Relaxed structures: NbN

Films of NbN with (10-10) faces were cut to different thicknesses. Each has the bulk's composition, and bare surfaces. The in-plane lattice was held at the bulk's, and all atoms relaxed.

NbN (P63/mmc), relaxed in LDA (Quantum ESPRESSO):
{"group": "P6_3/mmc", "cell": {"a": 2.942, "c": 5.475}, "sites": [["N", "2a", 0, 0, 0], ["Nb", "2c", "1/3", "2/3", 0.25]]}

The (10-10) surface of NbN (P63/mmc), 5.1 Å film, relaxed in LDA (Quantum ESPRESSO):
8
Lattice="2.9419 0 0 0 5.4754 0 0 0 17.2488" pbc="T T F"
Nb 0 1.369 6.737
N 1.471 0.019 7.356
N 1.471 2.718 7.356
Nb 0 4.107 8.081
Nb 1.471 1.369 9.168
N 0 2.757 9.893
N 0 5.456 9.893
Nb 1.471 4.107 10.512

The (10-10) surface of NbN (P63/mmc), 7.6 Å film, relaxed in LDA (Quantum ESPRESSO):
12
Lattice="2.9419 0 0 0 5.4754 0 0 0 19.798" pbc="T T F"
Nb 0 1.369 6.712
N 1.471 0.019 7.36
N 1.471 2.718 7.36
Nb 0 4.107 8.102
Nb 1.471 1.369 9.132
N 0 0 9.899
N 0 2.738 9.899
Nb 1.471 4.107 10.666
Nb 0 1.369 11.696
N 1.471 2.757 12.438
N 1.471 5.456 12.438
Nb 0 4.107 13.086

The (10-10) surface of NbN (P63/mmc), 10.2 Å film, relaxed in LDA (Quantum ESPRESSO):
16
Lattice="2.9419 0 0 0 5.4754 0 0 0 22.3473" pbc="T T F"
Nb 0 1.369 6.688
N 1.471 0.022 7.361
N 1.471 2.716 7.361
Nb 0 4.107 8.122
Nb 1.471 1.369 9.119
N 0 2.741 9.899
N 0 5.472 9.899
Nb 1.471 4.107 10.697
Nb 0 1.369 11.65
N 1.471 0.004 12.448
N 1.471 2.734 12.448
Nb 0 4.107 13.228
Nb 1.471 1.369 14.225
N 0 2.759 14.986
N 0 5.454 14.986
Nb 1.471 4.107 15.659
